Relaxed structures: Ga3Al2As4Sb

In Ga3Al2As4Sb, every Al atom was replaced by B or In. Each began in the structure of Ga3Al2As4Sb, and the atoms and the lattice relaxed within its symmetry.

Ga3Al2As4Sb (R3m), relaxed in r2SCAN (our DFT code):
{"group": "R3m", "cell": {"a": 4.082, "c": 50.045}, "sites": [["Al", "3a", 0, 0, 0.2035], ["Al", "3a", 0, 0, 0.3982], ["As", "3a", 0, 0, 0.0493], ["As", "3a", 0, 0, 0.2526], ["As", "3a", 0, 0, 0.4474], ["As", "3a", 0, 0, 0.6509], ["Ga", "3a", 0, 0, 0.0001], ["Ga", "3a", 0, 0, 0.6019], ["Ga", "3a", 0, 0, 0.7967], ["Sb", "3a", 0, 0, 0.8494]]}

Ga3Al2As4Sb (R3m), relaxed in r2SCAN+D3(BJ) (our DFT code):
{"group": "R3m", "cell": {"a": 4.061, "c": 49.813}, "sites": [["Al", "3a", 0, 0, 0.6018], ["Al", "3a", 0, 0, 0.7964], ["As", "3a", 0, 0, 0.3491], ["As", "3a", 0, 0, 0.5526], ["As", "3a", 0, 0, 0.7473], ["As", "3a", 0, 0, 0.9507], ["Ga", "3a", 0, 0, 0.2033], ["Ga", "3a", 0, 0, 0.3981], ["Ga", "3a", 0, 0, 0.9999], ["Sb", "3a", 0, 0, 0.1506]]}

Ga3Al2As4Sb (R3m), relaxed in LDA (CP2K):
{"group": "R3m", "cell": {"a": 4.046, "c": 49.565}, "sites": [["Al", "3a", 0, 0, 0.6017], ["Al", "3a", 0, 0, 0.7966], ["As", "3a", 0, 0, 0.3491], ["As", "3a", 0, 0, 0.5525], ["As", "3a", 0, 0, 0.7475], ["As", "3a", 0, 0, 0.9506], ["Ga", "3a", 0, 0, 0.2032], ["Ga", "3a", 0, 0, 0.3982], ["Ga", "3a", 0, 0, 0], ["Sb", "3a", 0, 0, 0.1505]]}

Ga3B2As4Sb (R3m), relaxed in r2SCAN (our DFT code):
{"group": "R3m", "cell": {"a": 3.828, "c": 47.324}, "sites": [["As", "3a", 0, 0, 0.0541], ["As", "3a", 0, 0, 0.2462], ["As", "3a", 0, 0, 0.4448], ["As", "3a", 0, 0, 0.65], ["B", "3a", 0, 0, 0.2022], ["B", "3a", 0, 0, 0.4011], ["Ga", "3a", 0, 0, 0.0024], ["Ga", "3a", 0, 0, 0.5987], ["Ga", "3a", 0, 0, 0.7973], ["Sb", "3a", 0, 0, 0.8531]]}

Ga3B2As4Sb (R3m), relaxed in PBEsol (our DFT code):
{"group": "R3m", "cell": {"a": 3.813, "c": 47.226}, "sites": [["As", "3a", 0, 0, 0.0545], ["As", "3a", 0, 0, 0.2459], ["As", "3a", 0, 0, 0.4446], ["As", "3a", 0, 0, 0.65], ["B", "3a", 0, 0, 0.2021], ["B", "3a", 0, 0, 0.4009], ["Ga", "3a", 0, 0, 0.0027], ["Ga", "3a", 0, 0, 0.5987], ["Ga", "3a", 0, 0, 0.7974], ["Sb", "3a", 0, 0, 0.8531]]}

Ga3B2As4Sb (R3m), relaxed in r2SCAN+D3(BJ) (our DFT code):
{"group": "R3m", "cell": {"a": 3.81, "c": 47.126}, "sites": [["As", "3a", 0, 0, 0.0541], ["As", "3a", 0, 0, 0.2462], ["As", "3a", 0, 0, 0.4448], ["As", "3a", 0, 0, 0.65], ["B", "3a", 0, 0, 0.2022], ["B", "3a", 0, 0, 0.401], ["Ga", "3a", 0, 0, 0.0025], ["Ga", "3a", 0, 0, 0.5987], ["Ga", "3a", 0, 0, 0.7974], ["Sb", "3a", 0, 0, 0.8531]]}

Ga3In2As4Sb (R3m), relaxed in r2SCAN (our DFT code):
{"group": "R3m", "cell": {"a": 4.193, "c": 51.801}, "sites": [["As", "3a", 0, 0, 0.0459], ["As", "3a", 0, 0, 0.2557], ["As", "3a", 0, 0, 0.4488], ["As", "3a", 0, 0, 0.651], ["Ga", "3a", 0, 0, 0.6034], ["Ga", "3a", 0, 0, 0.7964], ["Ga", "3a", 0, 0, 0.9985], ["In", "3a", 0, 0, 0.2051], ["In", "3a", 0, 0, 0.3976], ["Sb", "3a", 0, 0, 0.8475]]}

Ga3In2As4Sb (R3m), relaxed in r2SCAN+D3(BJ) (our DFT code):
{"group": "R3m", "cell": {"a": 4.171, "c": 51.551}, "sites": [["As", "3a", 0, 0, 0.349], ["As", "3a", 0, 0, 0.5512], ["As", "3a", 0, 0, 0.7442], ["As", "3a", 0, 0, 0.9541], ["Ga", "3a", 0, 0, 0.0015], ["Ga", "3a", 0, 0, 0.2036], ["Ga", "3a", 0, 0, 0.3966], ["In", "3a", 0, 0, 0.6024], ["In", "3a", 0, 0, 0.7948], ["Sb", "3a", 0, 0, 0.1525]]}

Ga3In2As4Sb (R3m), relaxed in LDA (CP2K):
{"group": "R3m", "cell": {"a": 4.153, "c": 51.238}, "sites": [["As", "3a", 0, 0, 0.3491], ["As", "3a", 0, 0, 0.5511], ["As", "3a", 0, 0, 0.7444], ["As", "3a", 0, 0, 0.954], ["Ga", "3a", 0, 0, 0.0015], ["Ga", "3a", 0, 0, 0.2035], ["Ga", "3a", 0, 0, 0.3968], ["In", "3a", 0, 0, 0.6023], ["In", "3a", 0, 0, 0.795], ["Sb", "3a", 0, 0, 0.1524]]}
